Hexagonal W2Co3P from first principles

The starting structure is Materials Project mp-1226460.

Method
VASP relaxed the atoms and the lattice in PBE, with PBE PAW potentials (P, Co, W_sv), a 520 eV cutoff, Gaussian smearing of 0.1 eV and 7×7×4 k-points along the computed cell's own vectors. The spins are collinear and spin–orbit coupling is left out, so no moment has an orbital part. An atom's moment is the part within a sphere round it, so the atoms' moments needn't add up to the cell's.

Computing times, on virtual CPUs of a shared Intel Xeon server
Method | k-points | Work | Runs | Total CPU time
PBE (VASP) | 7×7×4 | 1 cell of 12 atoms, relaxed | 6 | 2.1 h
A total includes any relaxation, mostly from another method's geometry, and further runs for band edges, spin states, other properties or references, whose cells and meshes can differ.

The PBE formation energy is against the pure elements, each relaxed by the same method, and has no fitted corrections. In a test on known compounds, such values lay typically 0.05 eV per atom from measured enthalpies, and over 0.18 in one case of ten. It doesn't show whether the crystal is stable against other compounds.

Structure
The crystal is hexagonal, P63/mmc (No. 194), with a = 4.750 Å, c = 7.300 Å. These and the sites are of the conventional cell, and the computed one has 12 atoms.

Element | Site | Position | Spin moment in PBE (μB)
P | 2a | 0, 0, 0 | 0.00
Co | 6h | 0.3370, 0.1685, 1/4 | 0.00
W | 4f | 1/3, 2/3, 0.0647 | 0.00

Results
Property | Method and value
Net spin moment of the 12-atom cell | PBE gives 0.00 μB
Formation energy | PBE gives −0.280 eV/atom
Volume | PBE gives 11.89 Å³ per atom

In PBE the state given has no atom with a moment of 0.1 μB or more, and no gap or one of under 0.1 eV. Its spins started with sizes of 2.5 μB on Co. The crystal was first relaxed from a start with parallel spins, and two other patterns of signs were then tried at that geometry. Both ended with much the same moments as the first. An order that wasn't tried may lie lower. The relaxation kept the symmetry of the atoms and their starting spins. Any distortions of under 0.02 Å were then averaged out.